Crystal record: Fe3PtNi8 (Pmmm)

The starting structure is that of Ni3Fe (Pm-3m), with 1/9 of the Ni replaced by Pt in one ordered arrangement.

Method
Structure relaxed by PBEsol in the program VASP. Relaxed separately: the machine-learned potential PET-OMat-S.

Computing times, on virtual CPUs of a shared server
Method | k-points | One run
PBEsol (VASP) | 8×8×3 | 2.6 min on 12 CPUs
PET-OMat-S | n/a | under 1 s on 1 CPU
One run is the wall time to compute the 12-atom cell from scratch, at fixed geometry with those k-points, plus any analysis of its bands, orbitals and charges, which differs between methods.

The density of states is a broadened average over interpolated bands, and can be 20% or more from the value at the Fermi level itself. The spins were started parallel, and another order may lie lower. The k-mesh alone can make changes of about 3% in the density of states, so its trend here is hardly resolved.

Structure
The crystal is orthorhombic, Pmmm (No. 47), with a = 3.541 Å, b = 3.542 Å, c = 10.582 Å. Its sites are Fe 2q (0, 0, 0.1767), 1c (0, 0, 1/2); Ni 2t (1/2, 1/2, 0.1752), 1b (1/2, 0, 0), 2r (0, 1/2, 0.3381), 2s (1/2, 0, 0.3381), 1h (1/2, 1/2, 1/2); Pt 1e (0, 1/2, 0).

Properties
Property | PBEsol | PET-OMat-S
Formation energy (eV/atom) | −0.097 | −0.108
Spin moment per atom (μB) | 1.17 | n/a
Volume per atom (Å³) | 11.06 | 11.49
Bulk modulus (GPa) | n/a | 163
Density of states within 0.4 eV of E_F (states/eV per atom) | 0.90 | n/a

It has no band gap in PBEsol, and the states at the Fermi level are mainly Ni d and Fe d.

Stability
At 0 K, PET-OMat-S finds no imaginary vibration in a supercell of 48 atoms.